Relaxed structures: AgGeSeS2

Biaxial strain was applied to AgGeSeS2 in the (001) plane. Positive strain is tensile. Indices refer to the conventional cell of the ordered crystal (C2/m). The atoms and the rest of the lattice relaxed, so that the only stress is the imposed one.

AgGeSeS2 (C2/m), relaxed in HSE06+D3(BJ):
{"group": "C2/m", "cell": {"a": 12.842, "b": 3.53, "c": 9.709, "beta": 92.39}, "sites": [["Ag", "4i", 0.1209, 0, 0.412], ["Ge", "4i", 0.0819, 0.5, 0.7913], ["S", "4i", 0.1404, 0, 0.9149], ["S", "4i", 0.1519, 0.5, 0.5882], ["Se", "4i", 0.1008, 0.5, 0.2201]]}

AgGeSeS2 (C2/m), -1.5% biaxial strain in the (001) plane, relaxed in r2SCAN+D3(BJ):
{"group": "C2/m", "cell": {"a": 12.927, "b": 3.488, "c": 10.076, "beta": 92.77}, "sites": [["Ag", "4i", 0.1125, 0, 0.4264], ["Ge", "4i", 0.0855, 0.5, 0.7902], ["S", "4i", 0.1415, 0, 0.9141], ["S", "4i", 0.1592, 0.5, 0.5965], ["Se", "4i", 0.0964, 0.5, 0.235]]}

AgGeSeS2 (C2/m), -1.5% biaxial strain in the (001) plane, relaxed in rVV10:
{"group": "C2/m", "cell": {"a": 13.09, "b": 3.586, "c": 10.015, "beta": 92.19}, "sites": [["Ag", "4i", 0.116, 0, 0.42], ["Ge", "4i", 0.0853, 0.5, 0.7941], ["S", "4i", 0.1436, 0, 0.9191], ["S", "4i", 0.1578, 0.5, 0.5934], ["Se", "4i", 0.0986, 0.5, 0.2256]]}

AgGeSeS2 (C2/m), -1.5% biaxial strain in the (001) plane, relaxed in HSE06+D3(BJ):
{"group": "C2/m", "cell": {"a": 12.649, "b": 3.477, "c": 9.847, "beta": 91.72}, "sites": [["Ag", "4i", 0.1206, 0, 0.4131], ["Ge", "4i", 0.0806, 0.5, 0.7911], ["S", "4i", 0.1394, 0, 0.9146], ["S", "4i", 0.1515, 0.5, 0.5898], ["Se", "4i", 0.1045, 0.5, 0.2207]]}

AgGeSeS2 (C2/m), +1.5% biaxial strain in the (001) plane, relaxed in r2SCAN+D3(BJ):
{"group": "C2/m", "cell": {"a": 13.315, "b": 3.594, "c": 9.765, "beta": 94.14}, "sites": [["Ag", "4i", 0.1146, 0, 0.4232], ["Ge", "4i", 0.0873, 0.5, 0.7914], ["S", "4i", 0.1427, 0, 0.9167], ["S", "4i", 0.1592, 0.5, 0.594], ["Se", "4i", 0.09, 0.5, 0.232]]}

AgGeSeS2 (C2/m), +1.5% biaxial strain in the (001) plane, relaxed in rVV10:
{"group": "C2/m", "cell": {"a": 13.481, "b": 3.695, "c": 9.699, "beta": 93.92}, "sites": [["Ag", "4i", 0.1169, 0, 0.4189], ["Ge", "4i", 0.0883, 0.5, 0.7964], ["S", "4i", 0.1453, 0, 0.9239], ["S", "4i", 0.1593, 0.5, 0.5924], ["Se", "4i", 0.0912, 0.5, 0.2244]]}

AgGeSeS2 (C2/m), +1.5% biaxial strain in the (001) plane, relaxed in HSE06+D3(BJ):
{"group": "C2/m", "cell": {"a": 13.026, "b": 3.583, "c": 9.577, "beta": 93.28}, "sites": [["Ag", "4i", 0.1204, 0, 0.4122], ["Ge", "4i", 0.0834, 0.5, 0.7921], ["S", "4i", 0.1415, 0, 0.9163], ["S", "4i", 0.1528, 0.5, 0.588], ["Se", "4i", 0.0971, 0.5, 0.2203]]}

AgGeSeS2 (C2/m), +3% biaxial strain in the (001) plane, relaxed in r2SCAN+D3(BJ):
{"group": "C2/m", "cell": {"a": 13.511, "b": 3.647, "c": 9.618, "beta": 95.2}, "sites": [["Ag", "4i", 0.1145, 0, 0.4221], ["Ge", "4i", 0.0899, 0.5, 0.7922], ["S", "4i", 0.1454, 0, 0.9182], ["S", "4i", 0.1601, 0.5, 0.5931], ["Se", "4i", 0.0852, 0.5, 0.2306]]}

AgGeSeS2 (C2/m), +3% biaxial strain in the (001) plane, relaxed in rVV10:
{"group": "C2/m", "cell": {"a": 13.681, "b": 3.749, "c": 9.542, "beta": 95.26}, "sites": [["Ag", "4i", 0.1161, 0, 0.4194], ["Ge", "4i", 0.092, 0.5, 0.7983], ["S", "4i", 0.1485, 0, 0.9275], ["S", "4i", 0.1614, 0.5, 0.593], ["Se", "4i", 0.0853, 0.5, 0.2244]]}

AgGeSeS2 (C2/m), +3% biaxial strain in the (001) plane, relaxed in HSE06+D3(BJ):
{"group": "C2/m", "cell": {"a": 13.216, "b": 3.636, "c": 9.44, "beta": 94.29}, "sites": [["Ag", "4i", 0.1192, 0, 0.4127], ["Ge", "4i", 0.0862, 0.5, 0.7934], ["S", "4i", 0.1436, 0, 0.9187], ["S", "4i", 0.1544, 0.5, 0.5878], ["Se", "4i", 0.092, 0.5, 0.2207]]}

AgGeSeS2 (C2/m), +3% biaxial strain in the (001) plane, other dimensions held, relaxed in r2SCAN+D3(BJ):
{"group": "C2/m", "cell": {"a": 13.518, "b": 3.647, "c": 9.923, "beta": 93.5}, "sites": [["Ag", "4i", 0.116, 0, 0.4231], ["Ge", "4i", 0.0851, 0.5, 0.7842], ["S", "4i", 0.1385, 0, 0.9063], ["S", "4i", 0.1577, 0.5, 0.5896], ["Se", "4i", 0.0898, 0.5, 0.237]]}

AgGeSeS2 (C2/m), +3% biaxial strain in the (001) plane, other dimensions held, relaxed in rVV10:
{"group": "C2/m", "cell": {"a": 13.687, "b": 3.749, "c": 9.855, "beta": 93.03}, "sites": [["Ag", "4i", 0.119, 0, 0.4178], ["Ge", "4i", 0.0857, 0.5, 0.7894], ["S", "4i", 0.1405, 0, 0.9138], ["S", "4i", 0.1576, 0.5, 0.5877], ["Se", "4i", 0.0916, 0.5, 0.2284]]}

AgGeSeS2 (C2/m), +3% biaxial strain in the (001) plane, other dimensions held, relaxed in HSE06+D3(BJ):
{"group": "C2/m", "cell": {"a": 13.226, "b": 3.636, "c": 9.71, "beta": 92.52}, "sites": [["Ag", "4i", 0.1213, 0, 0.4128], ["Ge", "4i", 0.0813, 0.5, 0.7862], ["S", "4i", 0.1371, 0, 0.9077], ["S", "4i", 0.1519, 0.5, 0.5843], ["Se", "4i", 0.0968, 0.5, 0.2252]]}
